Relaxed structures: MnFePtNi9

Shear strain was applied to MnFePtNi9 between [001] and [110]. The strain is the decrease of the right angle between them, in hundredths of a radian. Only the atoms relaxed in the strained cells.

MnFePtNi9 (P4mm), +1.5% shear strain between [001] and [110], spin-polarized, relaxed in PBEsol (VASP):
{"group": "Cm", "cell": {"a": 5.0, "b": 5.0, "c": 10.607, "beta": 90.86}, "sites": [["Fe", "2a", 0.4998, 0.5, 0.0028], ["Mn", "2a", 0.0002, 0, 0.3295], ["Ni", "2a", 0.0004, 0.5, 0.3289], ["Ni", "2a", 0.4997, 0, 0.003], ["Ni", "2a", 0.5, 0, 0.6679], ["Ni", "4b", 0.2494, 0.2505, 0.8427], ["Ni", "4b", 0.2503, 0.2496, 0.4938], ["Ni", "4b", 0.2503, 0.2499, 0.1636], ["Pt", "2a", 0.5, 0.5, 0.6678]]}

MnFePtNi9 (P4mm), +3% shear strain between [001] and [110], spin-polarized, relaxed in PBEsol (VASP):
{"group": "Cm", "cell": {"a": 5.0, "b": 5.0, "c": 10.608, "beta": 91.72}, "sites": [["Fe", "2a", 0.0004, 0, 0.9972], ["Mn", "2a", 0.4996, 0.5, 0.6705], ["Ni", "2a", 0.0001, 0.5, 0.3321], ["Ni", "2a", 0.0007, 0.5, 0.9969], ["Ni", "2a", 0.4992, 0, 0.6711], ["Ni", "4b", 0.2493, 0.2502, 0.8364], ["Ni", "4b", 0.2494, 0.2509, 0.5063], ["Ni", "4b", 0.2513, 0.249, 0.1573], ["Pt", "2a", 0.0001, 0, 0.3322]]}

MnFePtNi9 (P4mm), +4.5% shear strain between [001] and [110], spin-polarized, relaxed in PBEsol (VASP):
{"group": "Cm", "cell": {"a": 5.001, "b": 5.0, "c": 10.609, "beta": 92.58}, "sites": [["Fe", "2a", 0.0007, 0, 0.9971], ["Mn", "2a", 0.4992, 0.5, 0.6706], ["Ni", "2a", 0.0002, 0.5, 0.3321], ["Ni", "2a", 0.0012, 0.5, 0.9969], ["Ni", "2a", 0.4986, 0, 0.6712], ["Ni", "4b", 0.2489, 0.2513, 0.5064], ["Ni", "4b", 0.2489, 0.2503, 0.8364], ["Ni", "4b", 0.2521, 0.2485, 0.1572], ["Pt", "2a", 0.0002, 0, 0.3322]]}
